Relaxed structures: CaTiPt2Al

In CaTiPt2Al, every Al atom was replaced by Ga, In or Sn. Each began in the structure of CaTiPt2Al, and the atoms and the lattice relaxed within its symmetry.

CaTiPt2Al (I-4m2), relaxed in LDA (VASP):
{"group": "I-4m2", "cell": {"a": 4.052, "c": 11.256}, "sites": [["Al", "2d", 0, 0.5, 0.75], ["Ca", "2a", 0, 0, 0], ["Pt", "4e", 0, 0, 0.3836], ["Ti", "2c", 0, 0.5, 0.25]]}

CaTiPt2Al (I-4m2), relaxed in OFR2 (VASP):
{"group": "I-4m2", "cell": {"a": 4.096, "c": 11.309}, "sites": [["Al", "2d", 0, 0.5, 0.75], ["Ca", "2a", 0, 0, 0], ["Pt", "4e", 0, 0, 0.3829], ["Ti", "2c", 0, 0.5, 0.25]]}

CaTiPt2Al (I-4m2), relaxed in HSE06 (our DFT code):
{"group": "I-4m2", "cell": {"a": 4.106, "c": 11.412}, "sites": [["Al", "2d", 0, 0.5, 0.75], ["Ca", "2a", 0, 0, 0], ["Pt", "4e", 0, 0, 0.3819], ["Ti", "2c", 0, 0.5, 0.25]]}

CaTiPt2Al (I-4m2), relaxed in HISS (our DFT code):
{"group": "I-4m2", "cell": {"a": 4.094, "c": 11.423}, "sites": [["Al", "2d", 0, 0.5, 0.75], ["Ca", "2a", 0, 0, 0], ["Pt", "4e", 0, 0, 0.3817], ["Ti", "2c", 0, 0.5, 0.25]]}

CaTiPt2Ga (I-4m2), relaxed in PBEsol (our DFT code):
{"group": "I-4m2", "cell": {"a": 4.034, "c": 11.53}, "sites": [["Ca", "2a", 0, 0, 0], ["Ga", "2d", 0, 0.5, 0.75], ["Pt", "4e", 0, 0, 0.3865], ["Ti", "2c", 0, 0.5, 0.25]]}

CaTiPt2Ga (I-4m2), relaxed in LDA (VASP):
{"group": "I-4m2", "cell": {"a": 3.991, "c": 11.477}, "sites": [["Ca", "2a", 0, 0, 0], ["Ga", "2d", 0, 0.5, 0.75], ["Pt", "4e", 0, 0, 0.3868], ["Ti", "2c", 0, 0.5, 0.25]]}

CaTiPt2Ga (I-4m2), relaxed in OFR2 (VASP):
{"group": "I-4m2", "cell": {"a": 4.041, "c": 11.517}, "sites": [["Ca", "2a", 0, 0, 0], ["Ga", "2d", 0, 0.5, 0.75], ["Pt", "4e", 0, 0, 0.3862], ["Ti", "2c", 0, 0.5, 0.25]]}

CaTiPt2Ga (I-4m2), relaxed in HSE06 (our DFT code):
{"group": "I-4m2", "cell": {"a": 4.072, "c": 11.566}, "sites": [["Ca", "2a", 0, 0, 0], ["Ga", "2d", 0, 0.5, 0.75], ["Pt", "4e", 0, 0, 0.385], ["Ti", "2c", 0, 0.5, 0.25]]}

CaTiPt2Ga (I-4m2), relaxed in HISS (our DFT code):
{"group": "I-4m2", "cell": {"a": 4.061, "c": 11.552}, "sites": [["Ca", "2a", 0, 0, 0], ["Ga", "2d", 0, 0.5, 0.75], ["Pt", "4e", 0, 0, 0.3845], ["Ti", "2c", 0, 0.5, 0.25]]}

CaTiPt2In (I-4m2), relaxed in PBEsol (our DFT code):
{"group": "I-4m2", "cell": {"a": 4.161, "c": 11.744}, "sites": [["Ca", "2a", 0, 0, 0], ["In", "2d", 0, 0.5, 0.75], ["Pt", "4e", 0, 0, 0.3909], ["Ti", "2c", 0, 0.5, 0.25]]}

CaTiPt2In (I-4m2), relaxed in LDA (VASP):
{"group": "I-4m2", "cell": {"a": 4.114, "c": 11.705}, "sites": [["Ca", "2a", 0, 0, 0], ["In", "2d", 0, 0.5, 0.75], ["Pt", "4e", 0, 0, 0.3913], ["Ti", "2c", 0, 0.5, 0.25]]}

CaTiPt2In (I-4m2), relaxed in OFR2 (VASP):
{"group": "I-4m2", "cell": {"a": 4.172, "c": 11.724}, "sites": [["Ca", "2a", 0, 0, 0], ["In", "2d", 0, 0.5, 0.75], ["Pt", "4e", 0, 0, 0.3906], ["Ti", "2c", 0, 0.5, 0.25]]}

CaTiPt2In (I-4m2), relaxed in HSE06 (our DFT code):
{"group": "I-4m2", "cell": {"a": 4.212, "c": 11.712}, "sites": [["Ca", "2a", 0, 0, 0], ["In", "2d", 0, 0.5, 0.75], ["Pt", "4e", 0, 0, 0.3895], ["Ti", "2c", 0, 0.5, 0.25]]}

CaTiPt2In (I-4m2), relaxed in HISS (our DFT code):
{"group": "I-4m2", "cell": {"a": 4.207, "c": 11.674}, "sites": [["Ca", "2a", 0, 0, 0], ["In", "2d", 0, 0.5, 0.75], ["Pt", "4e", 0, 0, 0.3891], ["Ti", "2c", 0, 0.5, 0.25]]}

CaTiPt2Sn (I-4m2), relaxed in PBEsol (our DFT code):
{"group": "I-4m2", "cell": {"a": 4.164, "c": 11.694}, "sites": [["Ca", "2a", 0, 0, 0], ["Pt", "4e", 0, 0, 0.3907], ["Sn", "2d", 0, 0.5, 0.75], ["Ti", "2c", 0, 0.5, 0.25]]}

CaTiPt2Sn (I-4m2), relaxed in LDA (VASP):
{"group": "I-4m2", "cell": {"a": 4.122, "c": 11.651}, "sites": [["Ca", "2a", 0, 0, 0], ["Pt", "4e", 0, 0, 0.391], ["Sn", "2d", 0, 0.5, 0.75], ["Ti", "2c", 0, 0.5, 0.25]]}

CaTiPt2Sn (I-4m2), relaxed in OFR2 (VASP):
{"group": "I-4m2", "cell": {"a": 4.172, "c": 11.681}, "sites": [["Ca", "2a", 0, 0, 0], ["Pt", "4e", 0, 0, 0.3905], ["Sn", "2d", 0, 0.5, 0.75], ["Ti", "2c", 0, 0.5, 0.25]]}

CaTiPt2Sn (I-4m2), relaxed in HSE06 (our DFT code):
{"group": "I-4m2", "cell": {"a": 4.186, "c": 11.75}, "sites": [["Ca", "2a", 0, 0, 0], ["Pt", "4e", 0, 0, 0.3901], ["Sn", "2d", 0, 0.5, 0.75], ["Ti", "2c", 0, 0.5, 0.25]]}

CaTiPt2Sn (I-4m2), relaxed in HISS (our DFT code):
{"group": "I-4m2", "cell": {"a": 4.165, "c": 11.782}, "sites": [["Ca", "2a", 0, 0, 0], ["Pt", "4e", 0, 0, 0.3902], ["Sn", "2d", 0, 0.5, 0.75], ["Ti", "2c", 0, 0.5, 0.25]]}

CaTiPt2Sn (I-4m2), held on the lattice of CaTiPt2Al, relaxed in r2SCAN (our DFT code):
{"group": "I-4m2", "cell": {"a": 4.117, "c": 11.363}, "sites": [["Ca", "2a", 0, 0, 0], ["Pt", "4e", 0, 0, 0.3904], ["Sn", "2d", 0, 0.5, 0.75], ["Ti", "2c", 0, 0.5, 0.25]]}

CaTiPt2Sn (I-4m2), held on the lattice of CaTiPt2Al, relaxed in PBEsol (our DFT code):
{"group": "I-4m2", "cell": {"a": 4.088, "c": 11.321}, "sites": [["Ca", "2a", 0, 0, 0], ["Pt", "4e", 0, 0, 0.3907], ["Sn", "2d", 0, 0.5, 0.75], ["Ti", "2c", 0, 0.5, 0.25]]}

CaTiPt2Sn (I-4m2), held on the lattice of CaTiPt2Al, relaxed in LDA (VASP):
{"group": "I-4m2", "cell": {"a": 4.052, "c": 11.255}, "sites": [["Ca", "2a", 0, 0, 0], ["Pt", "4e", 0, 0, 0.3909], ["Sn", "2d", 0, 0.5, 0.75], ["Ti", "2c", 0, 0.5, 0.25]]}

CaTiPt2Sn (I-4m2), held on the lattice of CaTiPt2Al, relaxed in OFR2 (VASP):
{"group": "I-4m2", "cell": {"a": 4.096, "c": 11.308}, "sites": [["Ca", "2a", 0, 0, 0], ["Pt", "4e", 0, 0, 0.3905], ["Sn", "2d", 0, 0.5, 0.75], ["Ti", "2c", 0, 0.5, 0.25]]}

CaTiPt2Sn (I-4m2), held on the lattice of CaTiPt2Al, relaxed in HSE06 (our DFT code):
{"group": "I-4m2", "cell": {"a": 4.106, "c": 11.412}, "sites": [["Ca", "2a", 0, 0, 0], ["Pt", "4e", 0, 0, 0.3905], ["Sn", "2d", 0, 0.5, 0.75], ["Ti", "2c", 0, 0.5, 0.25]]}

CaTiPt2Sn (I-4m2), held on the lattice of CaTiPt2Al, relaxed in HISS (our DFT code):
{"group": "I-4m2", "cell": {"a": 4.093, "c": 11.429}, "sites": [["Ca", "2a", 0, 0, 0], ["Pt", "4e", 0, 0, 0.3906], ["Sn", "2d", 0, 0.5, 0.75], ["Ti", "2c", 0, 0.5, 0.25]]}
